Relaxed structures: NiZnTi2O6

In NiZnTi2O6, every Zn atom was replaced by Mg or Cd. Each began in the structure of NiZnTi2O6, and the atoms and the lattice relaxed within its symmetry.

NiCdTi2O6 (R3), held on the lattice of NiZnTi2O6, spin-polarized, relaxed in PBEsol (VASP):
{"group": "R3", "cell": {"a": 5.036, "c": 13.694}, "sites": [["Cd", "3a", 0, 0, 0.6315], ["Ni", "3a", 0, 0, 0.3515], ["O", "9b", 0.0151, 0.6682, 0.4249], ["O", "9b", 0.0779, 0.3526, 0.9162], ["Ti", "3a", 0, 0, 0.144], ["Ti", "3a", 0, 0, 0.8496]]}
